Relaxed structures: AuAg3In3Ga

Biaxial strain was applied to AuAg3In3Ga in the (010) plane. Positive strain is tensile. Indices refer to the conventional cell of the ordered crystal (Amm2). The atoms and the rest of the lattice relaxed, so that the only stress is the imposed one.

AuAg3In3Ga (Amm2), -1% biaxial strain in the (010) plane, relaxed in PBE (VASP):
{"group": "Amm2", "cell": {"a": 5.174, "b": 6.356, "c": 9.923}, "sites": [["Ag", "2a", 0, 0, 0.1759], ["Ag", "4e", 0.5, 0.2428, 0.0736], ["Au", "2a", 0, 0, 0.6804], ["Ga", "2b", 0.5, 0, 0.3191], ["In", "2b", 0.5, 0, 0.8188], ["In", "4d", 0, 0.2423, 0.4293]]}

AuAg3In3Ga (Amm2), -2% biaxial strain in the (010) plane, relaxed in PBE (VASP):
{"group": "Amm2", "cell": {"a": 5.122, "b": 6.487, "c": 9.823}, "sites": [["Ag", "2a", 0, 0, 0.1745], ["Ag", "4e", 0.5, 0.2411, 0.0745], ["Au", "2a", 0, 0, 0.68], ["Ga", "2b", 0.5, 0, 0.3208], ["In", "2b", 0.5, 0, 0.8197], ["In", "4d", 0, 0.2408, 0.428]]}

AuAg3In3Ga (Amm2), -3% biaxial strain in the (010) plane, relaxed in PBE (VASP) (doubtful):
{"group": "Amm2", "cell": {"a": 5.069, "b": 6.591, "c": 9.723}, "sites": [["Ag", "2a", 0, 0, 0.1728], ["Ag", "4e", 0.5, 0.24, 0.0757], ["Au", "2a", 0, 0, 0.6792], ["Ga", "2b", 0.5, 0, 0.3224], ["In", "2b", 0.5, 0, 0.8209], ["In", "4d", 0, 0.2392, 0.4266]]}

AuAg3In3Ga (Amm2), -3% biaxial strain in the (010) plane, other dimensions held, relaxed in PBE (VASP):
{"group": "Amm2", "cell": {"a": 5.069, "b": 6.272, "c": 9.723}, "sites": [["Ag", "2a", 0, 0, 0.1736], ["Ag", "4e", 0.5, 0.2459, 0.0758], ["Au", "2a", 0, 0, 0.6781], ["Ga", "2b", 0.5, 0, 0.3206], ["In", "2b", 0.5, 0, 0.8228], ["In", "4d", 0, 0.242, 0.4267]]}
